Relaxed structures: WIr

In WIr, every Ir atom was replaced by Co, Ni or Rh. Each began in the structure of WIr, and the atoms and the lattice relaxed within its symmetry.

WIr (P4/mmm), relaxed in LDA (Quantum ESPRESSO):
{"group": "P4/mmm", "cell": {"a": 2.735, "c": 3.874}, "sites": [["Ir", "1d", 0.5, 0.5, 0.5], ["W", "1a", 0, 0, 0]]}

WIr (P4/mmm), relaxed in OFR2 (VASP):
{"group": "P4/mmm", "cell": {"a": 2.755, "c": 3.899}, "sites": [["Ir", "1d", 0.5, 0.5, 0.5], ["W", "1a", 0, 0, 0]]}

WIr (P4/mmm), relaxed in LAK (VASP):
{"group": "P4/mmm", "cell": {"a": 2.778, "c": 3.912}, "sites": [["Ir", "1d", 0.5, 0.5, 0.5], ["W", "1a", 0, 0, 0]]}

WCo (P4/mmm), relaxed in r2SCAN (VASP):
{"group": "P4/mmm", "cell": {"a": 2.647, "c": 3.677}, "sites": [["Co", "1d", 0.5, 0.5, 0.5], ["W", "1a", 0, 0, 0]]}

WCo (P4/mmm), relaxed in PBEsol (VASP):
{"group": "P4/mmm", "cell": {"a": 2.637, "c": 3.659}, "sites": [["Co", "1d", 0.5, 0.5, 0.5], ["W", "1a", 0, 0, 0]]}

WCo (P4/mmm), relaxed in LDA (Quantum ESPRESSO):
{"group": "P4/mmm", "cell": {"a": 2.616, "c": 3.627}, "sites": [["Co", "1d", 0.5, 0.5, 0.5], ["W", "1a", 0, 0, 0]]}

WCo (P4/mmm), relaxed in OFR2 (VASP):
{"group": "P4/mmm", "cell": {"a": 2.637, "c": 3.661}, "sites": [["Co", "1d", 0.5, 0.5, 0.5], ["W", "1a", 0, 0, 0]]}

WCo (P4/mmm), relaxed in LAK (VASP):
{"group": "P4/mmm", "cell": {"a": 2.658, "c": 3.733}, "sites": [["Co", "1d", 0.5, 0.5, 0.5], ["W", "1a", 0, 0, 0]]}

WNi (P4/mmm), relaxed in r2SCAN (VASP):
{"group": "P4/mmm", "cell": {"a": 2.657, "c": 3.718}, "sites": [["Ni", "1d", 0.5, 0.5, 0.5], ["W", "1a", 0, 0, 0]]}

WNi (P4/mmm), relaxed in LDA (Quantum ESPRESSO):
{"group": "P4/mmm", "cell": {"a": 2.624, "c": 3.679}, "sites": [["Ni", "1d", 0.5, 0.5, 0.5], ["W", "1a", 0, 0, 0]]}

WNi (P4/mmm), relaxed in OFR2 (VASP):
{"group": "P4/mmm", "cell": {"a": 2.648, "c": 3.704}, "sites": [["Ni", "1d", 0.5, 0.5, 0.5], ["W", "1a", 0, 0, 0]]}

WNi (P4/mmm), relaxed in LAK (VASP):
{"group": "P4/mmm", "cell": {"a": 2.666, "c": 3.792}, "sites": [["Ni", "1d", 0.5, 0.5, 0.5], ["W", "1a", 0, 0, 0]]}

WRh (P4/mmm), relaxed in LDA (Quantum ESPRESSO):
{"group": "P4/mmm", "cell": {"a": 2.71, "c": 3.865}, "sites": [["Rh", "1d", 0.5, 0.5, 0.5], ["W", "1a", 0, 0, 0]]}

WRh (P4/mmm), relaxed in OFR2 (VASP):
{"group": "P4/mmm", "cell": {"a": 2.729, "c": 3.895}, "sites": [["Rh", "1d", 0.5, 0.5, 0.5], ["W", "1a", 0, 0, 0]]}

WRh (P4/mmm), relaxed in LAK (VASP):
{"group": "P4/mmm", "cell": {"a": 2.76, "c": 3.95}, "sites": [["Rh", "1d", 0.5, 0.5, 0.5], ["W", "1a", 0, 0, 0]]}

WNi (P4/mmm), held on the lattice of WIr, spin-polarized, relaxed in r2SCAN (VASP):
{"group": "P4/mmm", "cell": {"a": 2.766, "c": 3.911}, "sites": [["Ni", "1d", 0.5, 0.5, 0.5], ["W", "1a", 0, 0, 0]]}

WNi (P4/mmm), held on the lattice of WIr, spin-polarized, relaxed in PBEsol (VASP):
{"group": "P4/mmm", "cell": {"a": 2.752, "c": 3.895}, "sites": [["Ni", "1d", 0.5, 0.5, 0.5], ["W", "1a", 0, 0, 0]]}

WNi (P4/mmm), held on the lattice of WIr, spin-polarized, relaxed in LDA (Quantum ESPRESSO):
{"group": "P4/mmm", "cell": {"a": 2.735, "c": 3.874}, "sites": [["Ni", "1d", 0.5, 0.5, 0.5], ["W", "1a", 0, 0, 0]]}

WNi (P4/mmm), held on the lattice of WIr, spin-polarized, relaxed in OFR2 (VASP):
{"group": "P4/mmm", "cell": {"a": 2.755, "c": 3.899}, "sites": [["Ni", "1d", 0.5, 0.5, 0.5], ["W", "1a", 0, 0, 0]]}

WNi (P4/mmm), held on the lattice of WIr, spin-polarized, relaxed in LAK (VASP):
{"group": "P4/mmm", "cell": {"a": 2.778, "c": 3.912}, "sites": [["Ni", "1d", 0.5, 0.5, 0.5], ["W", "1a", 0, 0, 0]]}
